Relaxed structures: Mo2SeTe3

In Mo2SeTe3, every Mo atom was replaced by Hf, W or Re. Each began in the structure of Mo2SeTe3, and the atoms and the lattice relaxed within its symmetry.

Re2SeTe3 (P3m1), spin-polarized, unstable to distortion according to a learned potential, relaxed in PBE+D3(BJ) (VASP):
{"group": "P3m1", "cell": {"a": 3.52, "c": 12.941}, "sites": [["Re", "1a", 0, 0, 0.7537], ["Re", "1c", "2/3", "1/3", 0.2393], ["Se", "1a", 0, 0, 0.124], ["Te", "1a", 0, 0, 0.3771], ["Te", "1c", "2/3", "1/3", 0.6169], ["Te", "1c", "2/3", "1/3", 0.889]]}

Hf2SeTe3 (P3m1), held on the lattice of Mo2SeTe3, relaxed in PBE+D3(BJ) (VASP):
{"group": "P3m1", "cell": {"a": 3.44, "c": 13.443}, "sites": [["Hf", "1a", 0, 0, 0.7542], ["Hf", "1c", "2/3", "1/3", 0.2356], ["Se", "1a", 0, 0, 0.1111], ["Te", "1a", 0, 0, 0.3902], ["Te", "1c", "2/3", "1/3", 0.6034], ["Te", "1c", "2/3", "1/3", 0.9054]]}
